Relaxed structures: WMoSe4

A uniaxial stress strained a sheet of WMoSe4 in its plane, at right angles to a shortest lattice vector. Positive strain is tensile. The atoms and the rest of the lattice relaxed, so that the only stress is the imposed one.

A sheet of WMoSe4, -0.75% uniaxial strain in its plane, at right angles to a shortest lattice vector, relaxed in PBEsol (VASP):
6
Lattice="0 3.2759 0 -5.6246 0 0 0 0 16.3598" pbc="T T F"
Se -1.877 0 6.506
Se -4.684 1.638 6.506
Mo -3.756 0 8.18
W -0.936 1.638 8.18
Se -1.877 0 9.853
Se -4.684 1.638 9.853

A sheet of WMoSe4, +0.75% uniaxial strain in its plane, at right angles to a shortest lattice vector, relaxed in PBEsol (VASP):
6
Lattice="0 3.2665 0 -5.7096 0 0 0 0 16.3598" pbc="T T F"
Se -1.907 0 6.514
Se -4.758 1.633 6.514
Mo -3.809 0 8.18
W -0.944 1.633 8.18
Se -1.907 0 9.846
Se -4.758 1.633 9.846

A sheet of WMoSe4, +1.5% uniaxial strain in its plane, at right angles to a shortest lattice vector, relaxed in PBEsol (VASP):
6
Lattice="0 3.2622 0 -5.7521 0 0 0 0 16.3598" pbc="T T F"
Se -1.922 0 6.518
Se -4.795 1.631 6.517
Mo -3.836 0 8.18
W -0.949 1.631 8.18
Se -1.922 0 9.842
Se -4.795 1.631 9.843

A sheet of WMoSe4, +1.5% uniaxial strain in its plane, at right angles to a shortest lattice vector, other dimensions held, relaxed in PBEsol (VASP):
6
Lattice="0 3.2712 0 -5.7521 0 0 0 0 16.3598" pbc="T T F"
Se -1.921 0 6.52
Se -4.795 1.636 6.519
Mo -3.837 0 8.18
W -0.95 1.636 8.18
Se -1.921 0 9.84
Se -4.795 1.636 9.841
